Relaxed structures: TbZn3

Films of TbZn3 with (001) faces were cut to different thicknesses. Each has the bulk's composition, and bare surfaces. The in-plane lattice was held at the bulk's, and all atoms relaxed.

TbZn3 (Pnma), spin-polarized, relaxed in PBEsol:
{"group": "Pnma", "cell": {"a": 6.548, "b": 4.337, "c": 9.887}, "sites": [["Tb", "4c", 0.2262, 0.25, 0.8388], ["Zn", "4c", 0.0411, 0.75, 0.6089], ["Zn", "4c", 0.0779, 0.25, 0.1431], ["Zn", "4c", 0.224, 0.75, 0.043]]}

The (001) surface of TbZn3 (Pnma), 4.9 Å film, spin-polarized, relaxed in PBEsol:
8
Lattice="6.5486 0 0 0 4.3372 0 0 0 16.1871" pbc="T T F"
Tb 1.637 1.084 6.416
Zn 3.624 3.253 7.023
Zn 6.199 3.253 7.023
Zn 4.911 1.084 7.47
Zn 1.637 3.253 8.718
Zn 0.35 1.084 9.164
Zn 2.924 1.084 9.164
Tb 4.911 3.253 9.771
